Orthorhombic Ti2SnO from first principles

The starting structure is that of ZrTi2O (Cmmm), with Zr replaced by Sn.

Method
The geometry is from PBEsol (VASP, 520 eV cutoff) under symmetry constraints. Values from the machine-learned potential MACE-MPA-0 follow a separate relaxation.

Computing times, on virtual CPUs of a shared server
Method | k-points | One run
PBEsol (VASP) | 9×9×13 | 2 min on 1 CPU
TPSS (VASP) | 9×9×13 | 3.8 min on 2 CPUs
MACE-MPA-0 | n/a | under 1 s on 1 CPU
One run is the wall time to compute the 4-atom cell from scratch, at fixed geometry with those k-points, plus any analysis of its bands, orbitals and charges, which differs between methods.

A machine-learned potential finds that this structure, once disturbed, distorts and gains at least 137 meV per atom. The density of states is a broadened average over interpolated bands, and can be 20% or more from the value at the Fermi level itself. The Fermi velocity is from interpolated bands, which at times puts it 10 to 20% too low.

Structure
The crystal is orthorhombic (Cmmm). Its primitive cell in extended XYZ format, in Å:
4
Lattice="2.7417 -3.8159 0 2.7417 3.8159 0 0 0 2.9302" pbc="T T T"
O 2.742 0 0
Ti 2.742 -1.377 1.465
Ti 2.742 1.377 1.465
Sn 0 0 0

Properties
Method | Formation energy (eV/atom) | Volume per atom (Å³) | Density of states at E_F (states/eV per atom) | Mean Fermi velocity (10⁵ m/s)
PBEsol | −1.298 | 15.33 | 0.39 | 3.8
MACE-MPA-0 | −1.184 | 16.23 | n/a | n/a

It has no band gap in PBEsol, and the states at the Fermi level are mainly Ti d.

Stability
At 0 K, MACE-MPA-0 finds it unstable against strain.